Relaxed structures: FeCoB2

In FeCoB2, every Co atom was replaced by Ni or Pd. Each began in the structure of FeCoB2, and the atoms and the lattice relaxed within its symmetry.

FeCoB2 (Pmc21), spin-polarized, relaxed in LDA (SIESTA):
{"group": "Pmc2_1", "cell": {"a": 3.01, "b": 3.876, "c": 5.123}, "sites": [["B", "2a", 0, 0.3713, 0.0357], ["B", "2b", 0.5, 0.1196, 0.9643], ["Co", "2a", 0, 0.1266, 0.6786], ["Fe", "2b", 0.5, 0.3789, 0.3215]]}

FeNiB2 (Pmc21), relaxed in PBEsol (Quantum ESPRESSO):
{"group": "Pmc2_1", "cell": {"a": 3.038, "b": 3.899, "c": 5.176}, "sites": [["B", "2a", 0, 0.3791, 0.0334], ["B", "2b", 0.5, 0.1298, 0.9689], ["Fe", "2b", 0.5, 0.3799, 0.3224], ["Ni", "2a", 0, 0.125, 0.6753]]}

FeNiB2 (Pmc21), relaxed in LDA (SIESTA):
{"group": "Pmc2_1", "cell": {"a": 3.022, "b": 3.877, "c": 5.141}, "sites": [["B", "2a", 0, 0.3806, 0.034], ["B", "2b", 0.5, 0.1274, 0.9681], ["Fe", "2b", 0.5, 0.3796, 0.3221], ["Ni", "2a", 0, 0.1247, 0.6758]]}

FePdB2 (Pmc21), relaxed in PBE (VASP):
{"group": "Pmc2_1", "cell": {"a": 3.069, "b": 4.357, "c": 5.515}, "sites": [["B", "2a", 0, 0.3988, 0.0322], ["B", "2b", 0.5, 0.1871, 0.9817], ["Fe", "2b", 0.5, 0.4004, 0.3198], ["Pd", "2a", 0, 0.1081, 0.6663]]}

FePdB2 (Pmc21), relaxed in LDA (SIESTA):
{"group": "Pmc2_1", "cell": {"a": 3.055, "b": 4.23, "c": 5.414}, "sites": [["B", "2a", 0, 0.4006, 0.0342], ["B", "2b", 0.5, 0.1763, 0.9775], ["Fe", "2b", 0.5, 0.3944, 0.3198], ["Pd", "2a", 0, 0.1117, 0.6685]]}

FePdB2 (Pmc21), held on the lattice of FeCoB2, relaxed in PBEsol (Quantum ESPRESSO):
{"group": "Pmc2_1", "cell": {"a": 3.005, "b": 3.902, "c": 5.188}, "sites": [["B", "2a", 0, 0.3935, 0.0329], ["B", "2b", 0.5, 0.1597, 0.9731], ["Fe", "2b", 0.5, 0.3809, 0.3214], ["Pd", "2a", 0, 0.1198, 0.6726]]}

FePdB2 (Pmc21), held on the lattice of FeCoB2, relaxed in PBE (VASP):
{"group": "Pmc2_1", "cell": {"a": 3.007, "b": 3.947, "c": 5.291}, "sites": [["B", "2a", 0, 0.3919, 0.0322], ["B", "2b", 0.5, 0.1622, 0.9738], ["Fe", "2b", 0.5, 0.3801, 0.3214], ["Pd", "2a", 0, 0.1206, 0.6726]]}

FePdB2 (Pmc21), held on the lattice of FeCoB2, relaxed in LDA (SIESTA):
{"group": "Pmc2_1", "cell": {"a": 3.011, "b": 3.876, "c": 5.123}, "sites": [["B", "2a", 0, 0.3937, 0.0337], ["B", "2b", 0.5, 0.1554, 0.9718], ["Fe", "2b", 0.5, 0.3806, 0.3217], ["Pd", "2a", 0, 0.1198, 0.6728]]}
